Crystal record: HfZr3Ti3Sn (P3m1)

HfZr3Ti3Sn was derived from HfZr6In (P-6m2) by making a 2 + 2 superlattice of Zr and Ti (0001) planes, then replacing In by Sn.

How was it computed?
Structure relaxed by r2SCAN in the program VASP. Relaxed separately: PBEsol (GPAW), the machine-learned potential PET-MAD-S 1.6 and SOGGA (VASP).

Computing times, on virtual CPUs of a shared Intel Xeon server
Method | k-points | One run
r2SCAN (VASP) | 6×6×3 | not given
r2SCAN (GPAW) | 6×6×3 | 30 min on 8 CPUs
PBEsol (GPAW) | 6×6×3 | 3.7 min on 8 CPUs
SOGGA (VASP) | 6×6×3 | not given
PET-MAD-S 1.6 | n/a | under 1 s on 1 CPU
One run is the wall time to compute the 16-atom cell from scratch, at fixed geometry with those k-points, plus any analysis of its bands, orbitals and charges, which differs between methods.

SOGGA is a GGA for solids, which keeps the gradient expansion to second order. The density of states is a broadened average over interpolated bands, and can be 20% or more from the value at the Fermi level itself.

Where are the atoms?
data_HfZr3Ti3Sn
_symmetry_space_group_name_H-M 'P3m1'
_symmetry_Int_Tables_number 156
_cell_length_a 6.197
_cell_length_b 6.197
_cell_length_c 9.891
_cell_angle_alpha 90
_cell_angle_beta 90
_cell_angle_gamma 120
loop_
_atom_site_label
_atom_site_fract_x
_atom_site_fract_y
_atom_site_fract_z
Ti1 0.1689 0.3378 0.0074
Zr1 0.166 0.3321 0.4939
Ti2 0.0049 0.5025 0.2414
Zr2 0.5002 0.0004 0.7588
Sn1 0 0 0.239
Sn2 0 0 0.7618
Hf1 0.6667 0.3333 0.0107
Hf2 0.6667 0.3333 0.4837

What is known of its stability?
At 0 K, PET-MAD-S 1.6 finds it unstable against strain.

What does the calculation predict?
Method | Formation energy (eV/atom) | Volume per atom (Å³) | Density of states within 0.4 eV of E_F (states/eV per atom)
r2SCAN | −0.093 | 20.56 | 1.03
PBEsol | −0.119 | 19.81 | 1.12
PET-MAD-S 1.6 | −0.115 | 20.59 | n/a
SOGGA | −0.132 | 19.73 | 1.10

It has no band gap in r2SCAN, and the states at the Fermi level are mainly Ti d and Zr d.